MgCdY6Al4 (P4/mmm)

This crystal was modelled from MgY3Ga2 (P4/mmm) by replacing Ga by Al, then making a 1 + 1 superlattice of Mg and Cd (001) planes.

The geometry is from r2SCAN (our DFT code, 500 eV cutoff) under symmetry constraints. Values from the hybrid HSE06 (our DFT code), PBEsol (our DFT code) and the machine-learned potential PET-OMat-S follow a separate relaxation.

Computing times, on virtual CPUs of a shared AMD EPYC server
Method | k-points | One run
r2SCAN (our DFT code) | 9×9×2 | 1.7 min on 1 CPU
r2SCAN (VASP) | 9×9×2 | not given
PBEsol (our DFT code) | 9×9×2 | 74 s on 1 CPU
OFR2 (VASP) | 9×9×2 | not given
r2SCAN+SOC (our DFT code) | 9×9×2 | 1.7 min on 2 CPUs
HISS (our DFT code) | 9×9×2 | 2 min on 8 CPUs
HSE06 (our DFT code) | 9×9×2 | 2.2 min on 8 CPUs
PET-OMat-S | n/a | under 1 s on 1 CPU
One run is the wall time to compute the 12-atom cell from scratch, at fixed geometry with those k-points, plus any analysis of its bands, orbitals and charges, which differs between methods.

HSE06 tends to make a metal's bands too wide and its moments too large, so a GGA is often nearer to measurement. The density of states is a broadened average over interpolated bands, and can be 20% or more from the value at the Fermi level itself.

data_MgCdY6Al4
_symmetry_space_group_name_H-M 'P4/mmm'
_symmetry_Int_Tables_number 123
_cell_length_a 3.625
_cell_length_b 3.625
_cell_length_c 22.361
_cell_angle_alpha 90
_cell_angle_beta 90
_cell_angle_gamma 90
loop_
_atom_site_label
_atom_site_fract_x
_atom_site_fract_y
_atom_site_fract_z
Cd1 0.5 0.5 0
Mg1 0.5 0.5 0.5
Al1 0.5 0.5 0.1674
Al2 0.5 0.5 0.331
Y1 0 0 0.2489
Y2 0 0 0.0875
Y3 0 0 0.4098

At 0 K, PBEsol finds no imaginary vibration at the zone centre.

Property | Method and value
Formation energy (eV/atom) | r2SCAN gives −0.407, HSE06 gives −0.432, PBEsol gives −0.379, PET-OMat-S gives −0.373
Volume per atom (Å³) | r2SCAN gives 24.48, HSE06 gives 24.43, PBEsol gives 23.67, PET-OMat-S gives 24.51
Bulk modulus (GPa) | PBEsol gives 62, PET-OMat-S gives 57
Density of states within 0.4 eV of E_F (states/eV per atom) | r2SCAN gives 0.51, HSE06 gives 0.41, PBEsol gives 0.59
Shear modulus (GPa) | PBEsol gives 33, PET-OMat-S gives 30
Debye temperature from elasticity (K) | PBEsol gives 311, PET-OMat-S gives 297

It has no band gap in r2SCAN, and the states at the Fermi level are mainly Y d. It has none in HISS or HSE06 either.